Relaxed structures: RuAsS

In RuAsS, a fraction x of the As atoms was replaced by Sb. Every composition used one cell of 12 atoms with 4 of these sites, and the atoms and the lattice relaxed.

RuAsS (P21), relaxed in HSE06 (VASP):
{"group": "P2_1", "cell": {"a": 5.879, "b": 5.891, "c": 5.959, "beta": 112.27}, "sites": [["As", "2a", 0.1603, 0.6337, 0.0684], ["As", "2a", 0.3453, 0.128, 0.3803], ["Ru", "2a", 0.2169, 0.5038, 0.4649], ["Ru", "2a", 0.2321, 0.0014, 0.9506], ["S", "2a", 0.1612, 0.8782, 0.5645], ["S", "2a", 0.3439, 0.3858, 0.8801]]}

Ru4SbAs3S4 (P1), relaxed in PBEsol (VASP):
12
Lattice="5.9572 0.034 0.0133 0.0342 5.9432 -0.0324 -2.3746 -0.0438 5.5812" pbc="T T T"
Ru 4.404 2.984 0.293
Sb 0.829 3.788 0.359
S 3.639 5.264 0.661
As 1.172 0.776 2.109
S 3.967 2.234 2.431
Ru 0.177 2.958 2.638
Ru 3.385 0.031 2.995
S -0.361 5.188 3.13
As 2.419 3.746 3.47
S 0.049 2.199 4.85
As 2.818 0.804 5.196
Ru -0.83 0.052 5.273

Ru4SbAs3S4 (P1), relaxed in r2SCAN (VASP):
12
Lattice="6.0046 0.0326 0.0272 0.0328 5.9932 -0.0331 -2.3805 -0.044 5.6183" pbc="T T T"
Ru 4.459 2.994 0.289
Sb 0.834 3.817 0.37
S 3.678 5.323 0.658
As 1.176 0.774 2.143
S 4.009 2.264 2.451
Ru 0.193 2.979 2.656
Ru 3.412 0.029 3.029
S -0.362 5.245 3.161
As 2.46 3.765 3.488
S 0.047 2.231 4.901
As 2.851 0.804 5.234
Ru -0.848 0.043 5.325

Ru2SbAsS2 (P21), relaxed in PBEsol (VASP):
{"group": "P2_1", "cell": {"a": 6.054, "b": 6.009, "c": 6.115, "beta": 112.88}, "sites": [["As", "2a", 0.1537, 0.6378, 0.073], ["Ru", "2a", 0.2045, 0.5104, 0.4644], ["Ru", "2a", 0.2317, 0.9976, 0.9448], ["S", "2a", 0.1553, 0.8696, 0.5686], ["S", "2a", 0.3449, 0.3813, 0.8791], ["Sb", "2a", 0.3492, 0.1342, 0.379]]}

Ru2SbAsS2 (P21), relaxed in r2SCAN (VASP):
{"group": "P2_1", "cell": {"a": 6.102, "b": 6.062, "c": 6.152, "beta": 112.63}, "sites": [["As", "2a", 0.1542, 0.6367, 0.0736], ["Ru", "2a", 0.2059, 0.5099, 0.4631], ["Ru", "2a", 0.2284, 0.9956, 0.9473], ["S", "2a", 0.1544, 0.8712, 0.5695], ["S", "2a", 0.344, 0.3846, 0.8816], ["Sb", "2a", 0.3485, 0.1329, 0.3807]]}

Ru4Sb3AsS4 (P1), relaxed in PBEsol (VASP):
12
Lattice="6.1133 -0.0298 0.0046 -0.0301 6.0664 0.0295 -2.4449 0.0394 5.6884" pbc="T T T"
Ru 4.515 3.072 0.358
As 0.727 3.881 0.444
S 3.625 5.293 0.756
Sb 1.223 0.824 2.149
S 4.108 2.24 2.466
Ru 0.115 3.108 2.654
Ru 3.579 0.034 2.995
S -0.452 5.289 3.259
Sb 2.452 3.848 3.553
S -0.049 2.344 5.01
Sb 2.861 0.845 5.295
Ru -0.875 6.053 5.398

Ru4Sb3AsS4 (P1), relaxed in r2SCAN (VASP):
12
Lattice="6.1623 -0.0288 0.02 -0.0289 6.1262 0.0307 -2.4502 0.0402 5.7274" pbc="T T T"
Ru 4.581 3.093 0.358
As 0.736 3.915 0.456
S 3.67 5.363 0.758
Sb 1.227 0.823 2.18
S 4.154 2.275 2.491
Ru 0.134 3.136 2.668
Ru 3.602 0.031 3.033
S -0.454 5.352 3.29
Sb 2.488 3.881 3.576
S -0.046 2.389 5.065
Sb 2.898 0.852 5.341
Ru -0.892 6.094 5.455

RuSbS (P21), relaxed in PBEsol (VASP):
{"group": "P2_1", "cell": {"a": 6.167, "b": 6.118, "c": 6.261, "beta": 113.51}, "sites": [["Ru", "2a", 0.2066, 0.5062, 0.4738], ["Ru", "2a", 0.2431, 0.0056, 0.9388], ["S", "2a", 0.1561, 0.87, 0.5687], ["S", "2a", 0.3507, 0.3768, 0.8723], ["Sb", "2a", 0.1586, 0.6377, 0.0709], ["Sb", "2a", 0.35, 0.1345, 0.3775]]}

RuSbS (P21), relaxed in r2SCAN (VASP):
{"group": "P2_1", "cell": {"a": 6.218, "b": 6.183, "c": 6.302, "beta": 113.28}, "sites": [["Ru", "2a", 0.2083, 0.5053, 0.4727], ["Ru", "2a", 0.2398, 0.0032, 0.9417], ["S", "2a", 0.1556, 0.8721, 0.5698], ["S", "2a", 0.3496, 0.3797, 0.8748], ["Sb", "2a", 0.1591, 0.6372, 0.0716], ["Sb", "2a", 0.3492, 0.1334, 0.3794]]}
